Relaxed structures: CuZr

Biaxial strain was applied to CuZr in the (010) plane. Positive strain is tensile. The atoms and the rest of the lattice relaxed, so that the only stress is the imposed one.

CuZr (Cm), unstable to distortion according to a learned potential, relaxed in PBEsol:
{"group": "Cm", "cell": {"a": 6.436, "b": 8.162, "c": 5.301, "beta": 104.27}, "sites": [["Cu", "2a", 0.2176, 0.5, 0.4482], ["Cu", "2a", 0.3025, 0, 0.4343], ["Cu", "4b", 0.1964, 0.2498, 0.1526], ["Zr", "2a", 0.4073, 0.5, 0.0051], ["Zr", "2a", 0.4094, 0, 0.9773], ["Zr", "4b", 0.047, 0.2226, 0.5927]]}

CuZr (Cm), -3% biaxial strain in the (010) plane, relaxed in PBEsol:
{"group": "Cm", "cell": {"a": 6.242, "b": 8.41, "c": 5.142, "beta": 104.26}, "sites": [["Cu", "2a", 0.2147, 0.5, 0.4554], ["Cu", "2a", 0.2988, 0, 0.432], ["Cu", "4b", 0.1986, 0.2504, 0.1487], ["Zr", "2a", 0.4096, 0.5, 0.0101], ["Zr", "2a", 0.4122, 0, 0.9727], ["Zr", "4b", 0.0455, 0.2222, 0.5939]]}

CuZr (Cm), -1.5% biaxial strain in the (010) plane, relaxed in PBEsol:
{"group": "Cm", "cell": {"a": 6.339, "b": 8.282, "c": 5.222, "beta": 104.26}, "sites": [["Cu", "2a", 0.2164, 0.5, 0.4515], ["Cu", "2a", 0.3004, 0, 0.4333], ["Cu", "4b", 0.1975, 0.2502, 0.1508], ["Zr", "2a", 0.4086, 0.5, 0.0075], ["Zr", "2a", 0.4106, 0, 0.9754], ["Zr", "4b", 0.0462, 0.2227, 0.5931]]}

CuZr (Cm), +1.5% biaxial strain in the (010) plane, relaxed in PBEsol:
{"group": "Cm", "cell": {"a": 6.532, "b": 8.042, "c": 5.381, "beta": 104.26}, "sites": [["Cu", "2a", 0.2185, 0.5, 0.4457], ["Cu", "2a", 0.305, 0, 0.4354], ["Cu", "4b", 0.1952, 0.2492, 0.154], ["Zr", "2a", 0.4054, 0.5, 0.0024], ["Zr", "2a", 0.4081, 0, 0.9782], ["Zr", "4b", 0.0481, 0.2218, 0.5929]]}

CuZr (Cm), +3% biaxial strain in the (010) plane, relaxed in PBEsol:
{"group": "Cm", "cell": {"a": 6.628, "b": 7.91, "c": 5.46, "beta": 104.26}, "sites": [["Cu", "2a", 0.2198, 0.5, 0.4434], ["Cu", "2a", 0.3078, 0, 0.4369], ["Cu", "4b", 0.1937, 0.2484, 0.1552], ["Zr", "2a", 0.4026, 0.5, 0.9988], ["Zr", "2a", 0.4067, 0, 0.9786], ["Zr", "4b", 0.0496, 0.2211, 0.5937]]}

CuZr (Cm), +3% biaxial strain in the (010) plane, other dimensions held, relaxed in PBEsol:
{"group": "Cm", "cell": {"a": 6.628, "b": 8.163, "c": 5.46, "beta": 104.26}, "sites": [["Cu", "2a", 0.2203, 0.5, 0.4441], ["Cu", "2a", 0.304, 0, 0.4363], ["Cu", "4b", 0.195, 0.2493, 0.1543], ["Zr", "2a", 0.4062, 0.5, 0.0033], ["Zr", "2a", 0.4074, 0, 0.9813], ["Zr", "4b", 0.0478, 0.2229, 0.591]]}
